Ag5CuSn2 (Pm)

The starting structure is that of Ag3Sn (Pmmn), with 1/6 of the Ag replaced by Cu in one ordered arrangement.

How was it computed?
The DFT code relaxed the cell in PBEsol, with the DFT code's soft PAW datasets, plane waves to 420 eV, Gaussian smearing of 0.1 eV. A copy was also relaxed with the machine-learned potential PET-OMat-S.

Computing times, on virtual CPUs of a shared Intel Xeon (Granite Rapids) server
Method | k-points | One run
PBEsol | 7×8×6 | 3 min on 2 CPUs
r2SCAN | 7×8×6 | 4 min on 1 CPU
PET-OMat-S | n/a | under 1 s on 1 CPU
One run is the wall time to compute the 8-atom cell from scratch, at fixed geometry with those k-points, plus any analysis of its bands, orbitals and charges, which differs between methods.

The density of states is a broadened average over interpolated bands, and can be 20% or more from the value at the Fermi level itself. The k-mesh alone can make changes of about 3% in the density of states, so its trend here is hardly resolved.

What does the calculation predict?
Formation energy (eV/atom): PBEsol gives −0.016, PET-OMat-S gives 0.012
Volume per atom (Å³): PBEsol gives 17.49, PET-OMat-S gives 18.68
Bulk modulus (GPa): PET-OMat-S gives 75
Density of states at E_F (states/eV per atom): PBEsol gives 0.26

It has no band gap in PBEsol.

What is known of its stability?
At 0 K, PET-OMat-S finds no imaginary vibration in a supercell of 64 atoms.

Where are the atoms?
data_Ag5CuSn2
_symmetry_space_group_name_H-M 'Pm'
_symmetry_Int_Tables_number 6
_cell_length_a 5.047
_cell_length_b 4.705
_cell_length_c 5.893
_cell_angle_alpha 90
_cell_angle_beta 90.34
_cell_angle_gamma 90
loop_
_atom_site_label
_atom_site_fract_x
_atom_site_fract_y
_atom_site_fract_z
Cu1 0.1634 0 0.7485
Ag1 0.3238 0.5 0.9982
Ag2 0.6766 0 0.5028
Ag3 0.1664 0 0.2511
Ag4 0.8299 0.5 0.2488
Ag5 0.8455 0.5 0.7512
Sn1 0.6685 0 0.9907
Sn2 0.3259 0.5 0.5087